Relaxed structures: In7GaP4As4

In In7GaP4As4, one As atom in 8 (next to 4 In) was replaced by S or Se. All runs used one cell of 32 atoms, in which the atoms and the lattice relaxed.

S substituting for As (next to 4 In) in In7GaP4As4 (Pmm2), 1 in 8, relaxed in r2SCAN:
32
Lattice="-8.4318 -0.0011 -5.9711 8.4318 -0.0011 -5.9711 0 -8.4072 -5.9726" pbc="T T T"
In 0 -4.19 -13.467
As -4.238 -6.207 -12.046
As 4.238 -6.207 -12.046
As 0 -6.297 -11.913
As 0 -2.088 -11.891
In -6.264 -6.269 -10.388
In -2.16 -6.267 -10.419
In 2.16 -6.267 -10.419
In 6.264 -6.269 -10.388
In -2.156 -2.149 -10.401
In 2.156 -2.149 -10.401
P -2.124 -8.388 -8.976
P 2.124 -8.388 -8.976
P -2.099 -0.004 -8.99
P 2.099 -0.004 -8.99
P -6.234 -4.2 -8.872
P -2.213 -4.222 -8.862
P 2.213 -4.222 -8.862
P 6.234 -4.2 -8.872
Ga -4.218 -4.204 -7.527
In 0 -4.193 -7.522
Ga 4.218 -4.204 -7.527
In -4.206 -0.004 -7.52
In 0 -0.015 -7.499
In 4.206 -0.004 -7.52
As -4.216 -2.203 -6.064
As 4.216 -2.203 -6.064
S 0 -6.299 -5.936
As 0 -2.136 -5.916
In -2.158 -2.131 -4.426
In 2.158 -2.131 -4.426
In 0 -0.021 -1.566

S substituting for As (next to 4 In) in In7GaP4As4 (Pmm2), 1 in 8, relaxed in PBEsol:
32
Lattice="-8.3938 -0.0006 -5.9472 8.3938 -0.0006 -5.9472 0 -8.3705 -5.9481" pbc="T T T"
In 0 -4.169 -13.415
As -4.219 -6.181 -11.998
As 4.219 -6.181 -11.998
As 0 -6.269 -11.866
As 0 -2.077 -11.842
In -2.151 -6.24 -10.375
In 2.151 -6.24 -10.375
In -2.147 -2.14 -10.356
In 2.147 -2.14 -10.356
In -6.241 -6.242 -10.349
In 6.241 -6.242 -10.349
P -2.088 -0.004 -8.954
P 2.088 -0.004 -8.954
P -2.115 -8.35 -8.939
P 2.115 -8.35 -8.939
P -6.21 -4.181 -8.837
P -2.201 -4.205 -8.827
P 2.201 -4.205 -8.827
P 6.21 -4.181 -8.837
Ga -4.2 -4.186 -7.5
In 0 -4.177 -7.488
Ga 4.2 -4.186 -7.5
In -4.185 -0.003 -7.492
In 0 -0.016 -7.471
In 4.185 -0.003 -7.492
As -4.196 -2.192 -6.039
As 4.196 -2.192 -6.039
S 0 -6.272 -5.914
As 0 -2.124 -5.89
In -2.148 -2.12 -4.405
In 2.148 -2.12 -4.405
In 0 -0.017 -1.558

S substituting for As (next to 4 In) in In7GaP4As4 (Pmm2), 1 in 8, relaxed in r2SCAN+D4:
32
Lattice="-8.3935 0.0037 -5.951 8.3935 0.0037 -5.951 0 -8.3737 -5.9458" pbc="T T T"
In 0 -4.164 -13.42
As -4.22 -6.176 -12.002
As 4.22 -6.176 -12.002
As 0 -6.263 -11.869
As 0 -2.069 -11.851
In -2.152 -6.238 -10.378
In 2.152 -6.238 -10.378
In -2.146 -2.135 -10.361
In 2.146 -2.135 -10.361
In -6.237 -6.241 -10.346
In 6.237 -6.241 -10.346
P -2.09 0.004 -8.96
P 2.09 0.004 -8.96
P -2.115 -8.351 -8.94
P 2.115 -8.351 -8.94
P -6.207 -4.177 -8.838
P -2.202 -4.2 -8.829
P 2.202 -4.2 -8.829
P 6.207 -4.177 -8.838
Ga -4.199 -4.185 -7.498
In 0 -4.174 -7.496
Ga 4.199 -4.185 -7.498
In -4.186 0.001 -7.494
In 0 -0.012 -7.473
In 4.186 0.001 -7.494
As -4.196 -2.19 -6.042
As 4.196 -2.19 -6.042
S 0 -6.269 -5.914
As 0 -2.125 -5.895
In -2.148 -2.121 -4.407
In 2.148 -2.121 -4.407
In 0 -0.019 -1.562

Se substituting for As (next to 4 In) in In7GaP4As4 (Pmm2), 1 in 8, relaxed in r2SCAN:
32
Lattice="-8.4556 -0.0017 -5.9855 8.4556 -0.0017 -5.9855 0 -8.4284 -5.9879" pbc="T T T"
In 0 -4.212 -13.499
As -4.233 -6.223 -12.077
As 4.233 -6.223 -12.077
As 0 -6.314 -11.94
As 0 -2.111 -11.921
In -6.216 -6.286 -10.369
In -2.158 -6.283 -10.445
In 2.158 -6.283 -10.445
In 6.216 -6.286 -10.369
In -2.167 -2.148 -10.433
In 2.167 -2.148 -10.433
P -2.14 -8.419 -9.013
P 2.14 -8.419 -9.013
P -2.116 -0.013 -8.997
P 2.116 -0.013 -8.997
P -6.243 -4.202 -8.881
P -2.227 -4.224 -8.896
P 2.227 -4.224 -8.896
P 6.243 -4.202 -8.881
In 0 -4.143 -7.585
Ga -4.226 -4.208 -7.539
Ga 4.226 -4.208 -7.539
In -4.225 -0.01 -7.53
In 0 -0.006 -7.518
In 4.225 -0.01 -7.53
As -4.227 -2.21 -6.077
As 4.227 -2.21 -6.077
Se 0 -6.317 -5.949
As 0 -2.125 -5.932
In -2.167 -2.144 -4.446
In 2.167 -2.144 -4.446
In 0 -0.083 -1.617

Se substituting for As (next to 4 In) in In7GaP4As4 (Pmm2), 1 in 8, relaxed in PBEsol:
32
Lattice="-8.4179 -0.0016 -5.9614 8.4179 -0.0016 -5.9614 0 -8.3914 -5.9637" pbc="T T T"
In 0 -4.192 -13.446
As -4.214 -6.197 -12.029
As 4.214 -6.197 -12.029
As 0 -6.287 -11.893
As 0 -2.1 -11.871
In -2.149 -6.255 -10.401
In 2.149 -6.255 -10.401
In -2.157 -2.139 -10.388
In 2.157 -2.139 -10.388
In -6.193 -6.259 -10.328
In 6.193 -6.259 -10.328
P -2.131 -8.382 -8.976
P 2.131 -8.382 -8.976
P -2.105 -0.014 -8.961
P 2.105 -0.014 -8.961
P -2.215 -4.207 -8.861
P 2.215 -4.207 -8.861
P -6.219 -4.183 -8.846
P 6.219 -4.183 -8.846
In 0 -4.127 -7.552
Ga -4.207 -4.19 -7.513
Ga 4.207 -4.19 -7.513
In -4.205 -0.009 -7.501
In 0 -0.007 -7.49
In 4.205 -0.009 -7.501
As -4.209 -2.199 -6.052
As 4.209 -2.199 -6.052
Se 0 -6.291 -5.927
As 0 -2.113 -5.906
In -2.158 -2.133 -4.425
In 2.158 -2.133 -4.425
In 0 -0.08 -1.611

Se substituting for As (next to 4 In) in In7GaP4As4 (Pmm2), 1 in 8, relaxed in r2SCAN+D4:
32
Lattice="-8.4157 0.0041 -5.9647 8.4157 0.0041 -5.9647 0 -8.3913 -5.9589" pbc="T T T"
In 0 -4.182 -13.45
As -4.214 -6.188 -12.03
As 4.214 -6.188 -12.03
As 0 -6.277 -11.894
As 0 -2.089 -11.878
In -2.149 -6.251 -10.401
In 2.149 -6.251 -10.401
In -2.155 -2.132 -10.391
In 2.155 -2.132 -10.391
In -6.187 -6.254 -10.324
In 6.187 -6.254 -10.324
P -2.131 -8.378 -8.974
P 2.131 -8.378 -8.974
P -2.106 -0.003 -8.967
P 2.106 -0.003 -8.967
P -2.216 -4.2 -8.861
P 2.216 -4.2 -8.861
P -6.215 -4.176 -8.846
P 6.215 -4.176 -8.846
In 0 -4.12 -7.559
Ga -4.206 -4.188 -7.51
Ga 4.206 -4.188 -7.51
In -4.204 -0.003 -7.504
In 0 -0.002 -7.492
In 4.204 -0.003 -7.504
As -4.208 -2.195 -6.055
As 4.208 -2.195 -6.055
Se 0 -6.284 -5.925
As 0 -2.111 -5.909
In -2.157 -2.133 -4.425
In 2.157 -2.133 -4.425
In 0 -0.082 -1.614
